Monoclinic W3VSe5Te3 from first principles

This crystal was derived from Mo3VSe5Te3 (Pm; itself made from MoSe2 by substitution) by replacing Mo by W.

Method
r2SCAN+D3(BJ): meta-GGA DFT (VASP), gave the structure
rev-vdW-DF2: plane-wave DFT (VASP), relaxed for itself

Computing times, on virtual CPUs of a shared Intel Xeon server
Method | k-points | One run
r2SCAN+D3(BJ) (VASP) | 5×9×2 | not given
r2SCAN+D3(BJ) (GPAW) | 5×9×2 | 3.9 min on 8 CPUs
rev-vdW-DF2 (VASP) | 5×9×2 | not given
r2SCAN-L (VASP) | 5×9×2 | not given
PBEsol+DMFT (w2dynamics) | 10×6×4 | not given
One run is the wall time to compute the 12-atom cell from scratch, at fixed geometry with those k-points, plus any analysis of its bands, orbitals and charges, which differs between methods. DMFT's k-points and times are for primitive cells, which can have fewer atoms, and one run covers its bands and all the iterations of its loop.

The density of states is a broadened average over interpolated bands, and can be 20% or more from the value at the Fermi level itself.

Properties
Property | Method and value
Formation energy (eV/atom) | r2SCAN+D3(BJ) gives −0.440, rev-vdW-DF2 gives −0.387
Volume per atom (Å³) | r2SCAN+D3(BJ) gives 22.36, rev-vdW-DF2 gives 22.42
Density of states within 0.4 eV of E_F (states/eV per atom) | r2SCAN+D3(BJ) gives 0.38, rev-vdW-DF2 gives 0.45

It has no band gap in r2SCAN+D3(BJ), and the states at the Fermi level are mainly V d and W d. Dynamical mean-field theory (PBEsol+DMFT in w2dynamics; U = 4.9 eV and J = 0.64 eV on V d; a static U of 3 eV on Se p and 2 eV on Te p) describes the paramagnet at 600 K. Such results depend on U and J, and some true Mott insulators stay metals. The paramagnet is a Fermi liquid. It has a mass enhancement of 1.2 and no large unscreened d moment.

Structure
Monoclinic, Pm (No. 6), with a = 5.870 Å, b = 3.391 Å, c = 13.480 Å, β = 90.4°
V 1b (0.667, 1/2, 0.7414)
Se 1b (0.351, 1/2, 0.8621), 1b (0.348, 1/2, 0.6201), 1a (0.152, 0, 0.1357), 1b (0.656, 1/2, 0.3744), 1a (0.839, 0, 0.6301)
W 1a (0.191, 0, 0.7407), 1b (0.321, 1/2, 0.2554), 1a (0.821, 0, 0.2550)
Te 1a (0.156, 0, 0.3946), 1a (0.845, 0, 0.8748), 1b (0.652, 1/2, 0.1156)